Relaxed structures: LiZrAu2

In LiZrAu2 at 2 GPa, every Zr atom was replaced by Mn or Hf. Each began in the structure of LiZrAu2, and the atoms and the lattice relaxed at 2 GPa within its symmetry.

LiZrAu2 (Fm-3m), at 2 GPa, relaxed in PBEsol (VASP):
{"group": "Fm-3m", "cell": {"a": 6.489}, "sites": [["Au", "8c", 0.25, 0.25, 0.25], ["Li", "4b", 0, 0, 0.5], ["Zr", "4a", 0, 0, 0]]}

LiZrAu2 (Fm-3m), at 2 GPa, relaxed in RPBE (ABINIT):
{"group": "Fm-3m", "cell": {"a": 6.633}, "sites": [["Au", "8c", 0.25, 0.25, 0.25], ["Li", "4b", 0, 0, 0.5], ["Zr", "4a", 0, 0, 0]]}

LiZrAu2 (Fm-3m), at 2 GPa, relaxed in LAK (VASP):
{"group": "Fm-3m", "cell": {"a": 6.649}, "sites": [["Au", "8c", 0.25, 0.25, 0.25], ["Li", "4b", 0, 0, 0.5], ["Zr", "4a", 0, 0, 0]]}

LiMnAu2 (Fm-3m), at 2 GPa, spin-polarized, relaxed in PBEsol (VASP):
{"group": "Fm-3m", "cell": {"a": 6.182}, "sites": [["Au", "8c", 0.25, 0.25, 0.25], ["Li", "4b", 0, 0, 0.5], ["Mn", "4a", 0, 0, 0]]}

LiMnAu2 (Fm-3m), at 2 GPa, spin-polarized, relaxed in RPBE (ABINIT):
{"group": "Fm-3m", "cell": {"a": 6.379}, "sites": [["Au", "8c", 0.25, 0.25, 0.25], ["Li", "4b", 0, 0, 0.5], ["Mn", "4a", 0, 0, 0]]}

LiMnAu2 (Fm-3m), at 2 GPa, spin-polarized, relaxed in LAK (VASP):
{"group": "Fm-3m", "cell": {"a": 6.43}, "sites": [["Au", "8c", 0.25, 0.25, 0.25], ["Li", "4b", 0, 0, 0.5], ["Mn", "4a", 0, 0, 0]]}

LiMnAu2 (Fm-3m), at 2 GPa, spin-polarized, relaxed in PBE (CP2K):
{"group": "Fm-3m", "cell": {"a": 6.306}, "sites": [["Au", "8c", 0.25, 0.25, 0.25], ["Li", "4b", 0, 0, 0.5], ["Mn", "4a", 0, 0, 0]]}

LiHfAu2 (Fm-3m), at 2 GPa, relaxed in PBEsol (VASP) (doubtful):
{"group": "Fm-3m", "cell": {"a": 6.441}, "sites": [["Au", "8c", 0.25, 0.25, 0.25], ["Hf", "4a", 0, 0, 0], ["Li", "4b", 0, 0, 0.5]]}

LiHfAu2 (Fm-3m), at 2 GPa, relaxed in RPBE (ABINIT):
{"group": "Fm-3m", "cell": {"a": 6.587}, "sites": [["Au", "8c", 0.25, 0.25, 0.25], ["Hf", "4a", 0, 0, 0], ["Li", "4b", 0, 0, 0.5]]}

LiHfAu2 (Fm-3m), at 2 GPa, relaxed in LAK (VASP):
{"group": "Fm-3m", "cell": {"a": 6.574}, "sites": [["Au", "8c", 0.25, 0.25, 0.25], ["Hf", "4a", 0, 0, 0], ["Li", "4b", 0, 0, 0.5]]}

LiHfAu2 (Fm-3m), at 2 GPa, relaxed in PBE (CP2K):
{"group": "Fm-3m", "cell": {"a": 6.526}, "sites": [["Au", "8c", 0.25, 0.25, 0.25], ["Hf", "4a", 0, 0, 0], ["Li", "4b", 0, 0, 0.5]]}
